Relaxed structures: YCuSi

In YCuSi, one Y atom in 8 was replaced by Sc or La. All runs used one cell of 24 atoms, in which the atoms and the lattice relaxed.

YCuSi (P63/mmc), relaxed in r2SCAN:
{"group": "P6_3/mmc", "cell": {"a": 4.094, "c": 7.695}, "sites": [["Cu", "2c", "1/3", "2/3", 0.25], ["Si", "2d", "1/3", "2/3", 0.75], ["Y", "2a", 0, 0, 0]]}

YCuSi (P63/mmc), relaxed in r2SCAN+SOC:
{"group": "P6_3/mmc", "cell": {"a": 4.094, "c": 7.695}, "sites": [["Cu", "2c", "1/3", "2/3", 0.25], ["Si", "2d", "1/3", "2/3", 0.75], ["Y", "2a", 0, 0, 0]]}

Sc substituting for Y in YCuSi (P63/mmc), 1 in 8, relaxed in r2SCAN:
{"group": "P-3m1", "cell": {"a": 8.174, "c": 7.592}, "sites": [["Cu", "2d", "1/3", "2/3", 0.7515], ["Cu", "6i", 0.1658, 0.3317, 0.2438], ["Sc", "1a", 0, 0, 0], ["Si", "2d", "1/3", "2/3", 0.2521], ["Si", "6i", 0.1651, 0.3302, 0.7553], ["Y", "1b", 0, 0, 0.5], ["Y", "3e", 0, 0.5, 0], ["Y", "3f", 0, 0.5, 0.5]]}

Sc substituting for Y in YCuSi (P63/mmc), 1 in 8, relaxed in PBEsol:
{"group": "P-3m1", "cell": {"a": 8.158, "c": 7.379}, "sites": [["Cu", "2d", "1/3", "2/3", 0.751], ["Cu", "6i", 0.1658, 0.3316, 0.2427], ["Sc", "1a", 0, 0, 0], ["Si", "2d", "1/3", "2/3", 0.2522], ["Si", "6i", 0.1652, 0.3303, 0.7559], ["Y", "1b", 0, 0, 0.5], ["Y", "3e", 0, 0.5, 0], ["Y", "3f", 0, 0.5, 0.5]]}

Sc substituting for Y in YCuSi (P63/mmc), 1 in 8, relaxed in r2SCAN+SOC:
{"group": "P-3m1", "cell": {"a": 8.174, "c": 7.591}, "sites": [["Cu", "2d", "1/3", "2/3", 0.7516], ["Cu", "6i", 0.1658, 0.3316, 0.2439], ["Sc", "1a", 0, 0, 0], ["Si", "2d", "1/3", "2/3", 0.252], ["Si", "6i", 0.1651, 0.3302, 0.7552], ["Y", "1b", 0, 0, 0.5], ["Y", "3e", 0, 0.5, 0], ["Y", "3f", 0, 0.5, 0.5]]}

Sc substituting for Y in YCuSi (P63/mmc), 1 in 8, relaxed in HSE06:
{"group": "P-3m1", "cell": {"a": 8.282, "c": 7.416}, "sites": [["Cu", "2d", "1/3", "2/3", 0.7516], ["Cu", "6i", 0.1657, 0.3314, 0.2426], ["Sc", "1a", 0, 0, 0], ["Si", "2d", "1/3", "2/3", 0.2527], ["Si", "6i", 0.1651, 0.3302, 0.7557], ["Y", "1b", 0, 0, 0.5], ["Y", "3e", 0, 0.5, 0], ["Y", "3f", 0, 0.5, 0.5]]}

La substituting for Y in YCuSi (P63/mmc), 1 in 8, relaxed in r2SCAN:
{"group": "P-3m1", "cell": {"a": 8.222, "c": 7.781}, "sites": [["Cu", "2d", "1/3", "2/3", 0.7468], ["Cu", "6i", 0.1676, 0.3352, 0.2562], ["La", "1a", 0, 0, 0], ["Si", "2d", "1/3", "2/3", 0.245], ["Si", "6i", 0.1685, 0.3369, 0.7428], ["Y", "1b", 0, 0, 0.5], ["Y", "3e", 0, 0.5, 0], ["Y", "3f", 0, 0.5, 0.5]]}

La substituting for Y in YCuSi (P63/mmc), 1 in 8, relaxed in PBEsol:
{"group": "P-3m1", "cell": {"a": 8.203, "c": 7.559}, "sites": [["Cu", "2d", "1/3", "2/3", 0.7483], ["Cu", "6i", 0.1675, 0.3351, 0.2578], ["La", "1a", 0, 0, 0], ["Si", "2d", "1/3", "2/3", 0.2441], ["Si", "6i", 0.1684, 0.3367, 0.7419], ["Y", "1b", 0, 0, 0.5], ["Y", "3e", 0, 0.5, 0], ["Y", "3f", 0, 0.5, 0.5]]}

La substituting for Y in YCuSi (P63/mmc), 1 in 8, relaxed in r2SCAN+SOC:
{"group": "P-3m1", "cell": {"a": 8.222, "c": 7.781}, "sites": [["Cu", "2d", "1/3", "2/3", 0.2531], ["Cu", "6i", 0.1676, 0.3352, 0.7438], ["La", "1a", 0, 0, 0], ["Si", "2d", "1/3", "2/3", 0.7552], ["Si", "6i", 0.1685, 0.3369, 0.2572], ["Y", "1b", 0, 0, 0.5], ["Y", "3e", 0, 0.5, 0], ["Y", "3f", 0, 0.5, 0.5]]}

La substituting for Y in YCuSi (P63/mmc), 1 in 8, relaxed in HSE06:
{"group": "P-3m1", "cell": {"a": 8.332, "c": 7.601}, "sites": [["Cu", "2d", "1/3", "2/3", 0.7471], ["Cu", "6i", 0.1677, 0.3354, 0.258], ["La", "1a", 0, 0, 0], ["Si", "2d", "1/3", "2/3", 0.2445], ["Si", "6i", 0.1684, 0.3367, 0.7429], ["Y", "1b", 0, 0, 0.5], ["Y", "3e", 0, 0.5, 0], ["Y", "3f", 0, 0.5, 0.5]]}
